Tetragonal Cd2BeSSe2 from first principles

Cd2BeSSe2 was derived from Cd2HgSSe2 (I-4m2; itself made from CdSe by substitution) by replacing Hg by Be.

The geometry is from PBE (our DFT code, 420 eV cutoff) under symmetry constraints. Single-point runs followed with the hybrid PBE0 (VASP). Values from the machine-learned potential SevenNet-l3i5 and r2SCAN (our DFT code) follow a separate relaxation.

Computing times, on virtual CPUs of a shared Intel Xeon (Granite Rapids) server
Method | k-points | One run
PBE (our DFT code) | 6×6×6 | 58 s on 1 CPU
r2SCAN (our DFT code) | 6×6×6 | 42 s on 1 CPU
PBE0 (VASP) | 3×3×3 | not given
SevenNet-l3i5 | n/a | under 1 s on 1 CPU
One run is the wall time to compute the 6-atom cell from scratch, at fixed geometry with those k-points, plus any analysis of its bands, orbitals and charges, which differs between methods.

The formation energy's elemental references include the S8 molecule.

The crystal is tetragonal (I-4m2). Its primitive cell in extended XYZ format, in Å:
6
Lattice="0 -4.0071 0 -4.0071 0 0 2.0036 -2.0036 -8.9458" pbc="T T T"
S 0 -2.004 -4.473
Se -2.004 -4.007 -7.78
Se -2.004 -4.007 -1.165
Cd 0 -4.007 -6.045
Cd -2.004 -2.004 -2.901
Be 0 0 0

Be has 4 Se at 2.32 Å; Cd has 2 S at 2.55 and 2 Se at 2.65 Å.

Property | Method and value
Band gap (eV) | PBE gives 1.18, PBE0 gives 2.82, r2SCAN gives 1.72
Formation energy (eV/atom) | PBE gives −0.634, SevenNet-l3i5 gives −0.655, r2SCAN gives −0.783
Volume per atom (Å³) | PBE gives 23.94, SevenNet-l3i5 gives 24.20, r2SCAN gives 23.44
Mean static permittivity | r2SCAN gives 9.5
Bulk modulus (GPa) | PBE gives 56, SevenNet-l3i5 gives 55, r2SCAN gives 62
Harmonic-mean electron mass (m_e) | PBE gives 0.136, r2SCAN gives 0.170
Harmonic-mean hole mass (m_e) | PBE gives 0.29, r2SCAN gives 0.35
Mean electronic permittivity | r2SCAN gives 5.91

In PBE the gap is direct; the valence edge is mainly Se p.

At 0 K, PBE finds no imaginary vibration at the zone centre.